Relaxed structures: LaYZnAl

In LaYZnAl, one La atom in 8 was replaced by Zr or Hf. All runs used one cell of 32 atoms, in which the atoms and the lattice relaxed.

LaYZnAl (F-43m), relaxed in PBEsol (our DFT code):
{"group": "F-43m", "cell": {"a": 7.297}, "sites": [["Al", "4c", 0.25, 0.25, 0.25], ["La", "4a", 0, 0, 0], ["Y", "4b", 0, 0, 0.5], ["Zn", "4d", 0.25, 0.25, 0.75]]}

LaYZnAl (F-43m), relaxed in SG4 (VASP):
{"group": "F-43m", "cell": {"a": 7.301}, "sites": [["Al", "4c", 0.25, 0.25, 0.25], ["La", "4a", 0, 0, 0], ["Y", "4b", 0, 0, 0.5], ["Zn", "4d", 0.25, 0.25, 0.75]]}

LaYZnAl (F-43m), relaxed in r2SCAN+SOC (our DFT code):
{"group": "F-43m", "cell": {"a": 7.398}, "sites": [["Al", "4c", 0.25, 0.25, 0.25], ["La", "4a", 0, 0, 0], ["Y", "4b", 0, 0, 0.5], ["Zn", "4d", 0.25, 0.25, 0.75]]}

LaYZnAl (F-43m), relaxed in HSE06 (our DFT code):
{"group": "F-43m", "cell": {"a": 7.414}, "sites": [["Al", "4c", 0.25, 0.25, 0.25], ["La", "4a", 0, 0, 0], ["Y", "4b", 0, 0, 0.5], ["Zn", "4d", 0.25, 0.25, 0.75]]}

Zr substituting for La in LaYZnAl (F-43m), 1 in 8, relaxed in r2SCAN (our DFT code):
{"group": "F-43m", "cell": {"a": 14.676}, "sites": [["Al", "16e", 0.119, 0.119, 0.881], ["Al", "16e", 0.1238, 0.1238, 0.3762], ["La", "4b", 0, 0, 0.5], ["La", "24g", 0.0006, 0.25, 0.25], ["Y", "4c", 0.25, 0.25, 0.25], ["Y", "4d", 0.25, 0.25, 0.75], ["Y", "24f", 0, 0, 0.2492], ["Zn", "16e", 0.1157, 0.1157, 0.1157], ["Zn", "16e", 0.1236, 0.1236, 0.6236], ["Zr", "4a", 0, 0, 0]]}

Zr substituting for La in LaYZnAl (F-43m), 1 in 8, relaxed in PBEsol (our DFT code):
{"group": "F-43m", "cell": {"a": 14.482}, "sites": [["Al", "16e", 0.1192, 0.1192, 0.8808], ["Al", "16e", 0.1237, 0.1237, 0.3763], ["La", "4b", 0, 0, 0.5], ["La", "24g", 0.0006, 0.25, 0.25], ["Y", "4c", 0.25, 0.25, 0.25], ["Y", "4d", 0.25, 0.25, 0.75], ["Y", "24f", 0, 0, 0.2494], ["Zn", "16e", 0.1162, 0.1162, 0.1162], ["Zn", "16e", 0.1233, 0.1233, 0.6233], ["Zr", "4a", 0, 0, 0]]}

Zr substituting for La in LaYZnAl (F-43m), 1 in 8, relaxed in SG4 (VASP):
{"group": "F-43m", "cell": {"a": 14.49}, "sites": [["Al", "16e", 0.1193, 0.1193, 0.8807], ["Al", "16e", 0.1237, 0.1237, 0.3763], ["La", "4b", 0, 0, 0.5], ["La", "24g", 0.0005, 0.25, 0.25], ["Y", "4c", 0.25, 0.25, 0.25], ["Y", "4d", 0.25, 0.25, 0.75], ["Y", "24f", 0, 0, 0.2493], ["Zn", "16e", 0.1166, 0.1166, 0.1166], ["Zn", "16e", 0.1233, 0.1233, 0.6233], ["Zr", "4a", 0, 0, 0]]}

Zr substituting for La in LaYZnAl (F-43m), 1 in 8, relaxed in r2SCAN+SOC (our DFT code):
{"group": "F-43m", "cell": {"a": 14.674}, "sites": [["Al", "16e", 0.119, 0.119, 0.881], ["Al", "16e", 0.1238, 0.1238, 0.3762], ["La", "4b", 0, 0, 0.5], ["La", "24g", 0.0006, 0.25, 0.25], ["Y", "4c", 0.25, 0.25, 0.25], ["Y", "4d", 0.25, 0.25, 0.75], ["Y", "24f", 0, 0, 0.2492], ["Zn", "16e", 0.1157, 0.1157, 0.1157], ["Zn", "16e", 0.1236, 0.1236, 0.6236], ["Zr", "4a", 0, 0, 0]]}

Zr substituting for La in LaYZnAl (F-43m), 1 in 8, relaxed in HSE06 (our DFT code):
{"group": "F-43m", "cell": {"a": 14.703}, "sites": [["Al", "16e", 0.1193, 0.1193, 0.8807], ["Al", "16e", 0.1236, 0.1236, 0.3764], ["La", "4b", 0, 0, 0.5], ["La", "24g", 0.0005, 0.25, 0.25], ["Y", "4c", 0.25, 0.25, 0.25], ["Y", "4d", 0.25, 0.25, 0.75], ["Y", "24f", 0, 0, 0.2486], ["Zn", "16e", 0.1166, 0.1166, 0.1166], ["Zn", "16e", 0.1235, 0.1235, 0.6235], ["Zr", "4a", 0, 0, 0]]}

Hf substituting for La in LaYZnAl (F-43m), 1 in 8, relaxed in r2SCAN (our DFT code):
{"group": "F-43m", "cell": {"a": 14.668}, "sites": [["Al", "16e", 0.1178, 0.1178, 0.8822], ["Al", "16e", 0.1236, 0.1236, 0.3764], ["Hf", "4a", 0, 0, 0], ["La", "4b", 0, 0, 0.5], ["La", "24g", 0.0006, 0.25, 0.25], ["Y", "4c", 0.25, 0.25, 0.25], ["Y", "4d", 0.25, 0.25, 0.75], ["Y", "24f", 0, 0, 0.249], ["Zn", "16e", 0.1139, 0.1139, 0.1139], ["Zn", "16e", 0.1235, 0.1235, 0.6235]]}

Hf substituting for La in LaYZnAl (F-43m), 1 in 8, relaxed in PBEsol (our DFT code):
{"group": "F-43m", "cell": {"a": 14.476}, "sites": [["Al", "16e", 0.1184, 0.1184, 0.8816], ["Al", "16e", 0.1236, 0.1236, 0.3764], ["Hf", "4a", 0, 0, 0], ["La", "4b", 0, 0, 0.5], ["La", "24g", 0.0007, 0.25, 0.25], ["Y", "4c", 0.25, 0.25, 0.25], ["Y", "4d", 0.25, 0.25, 0.75], ["Y", "24f", 0, 0, 0.2492], ["Zn", "16e", 0.1146, 0.1146, 0.1146], ["Zn", "16e", 0.1232, 0.1232, 0.6232]]}

Hf substituting for La in LaYZnAl (F-43m), 1 in 8, relaxed in SG4 (VASP):
{"group": "F-43m", "cell": {"a": 14.483}, "sites": [["Al", "16e", 0.1185, 0.1185, 0.8815], ["Al", "16e", 0.1235, 0.1235, 0.3765], ["Hf", "4a", 0, 0, 0], ["La", "4b", 0, 0, 0.5], ["La", "24g", 0.0006, 0.25, 0.25], ["Y", "4c", 0.25, 0.25, 0.25], ["Y", "4d", 0.25, 0.25, 0.75], ["Y", "24f", 0, 0, 0.2491], ["Zn", "16e", 0.1149, 0.1149, 0.1149], ["Zn", "16e", 0.1232, 0.1232, 0.6232]]}

Hf substituting for La in LaYZnAl (F-43m), 1 in 8, relaxed in r2SCAN+SOC (our DFT code):
{"group": "F-43m", "cell": {"a": 14.666}, "sites": [["Al", "16e", 0.1178, 0.1178, 0.8822], ["Al", "16e", 0.1237, 0.1237, 0.3763], ["Hf", "4a", 0, 0, 0], ["La", "4b", 0, 0, 0.5], ["La", "24g", 0.0006, 0.25, 0.25], ["Y", "4c", 0.25, 0.25, 0.25], ["Y", "4d", 0.25, 0.25, 0.75], ["Y", "24f", 0, 0, 0.249], ["Zn", "16e", 0.1138, 0.1138, 0.1138], ["Zn", "16e", 0.1236, 0.1236, 0.6236]]}

Hf substituting for La in LaYZnAl (F-43m), 1 in 8, relaxed in HSE06 (our DFT code):
{"group": "F-43m", "cell": {"a": 14.698}, "sites": [["Al", "16e", 0.1185, 0.1185, 0.8815], ["Al", "16e", 0.1234, 0.1234, 0.3766], ["Hf", "4a", 0, 0, 0], ["La", "4b", 0, 0, 0.5], ["La", "24g", 0.0004, 0.25, 0.25], ["Y", "4c", 0.25, 0.25, 0.25], ["Y", "4d", 0.25, 0.25, 0.75], ["Y", "24f", 0, 0, 0.2484], ["Zn", "16e", 0.1155, 0.1155, 0.1155], ["Zn", "16e", 0.1235, 0.1235, 0.6235]]}
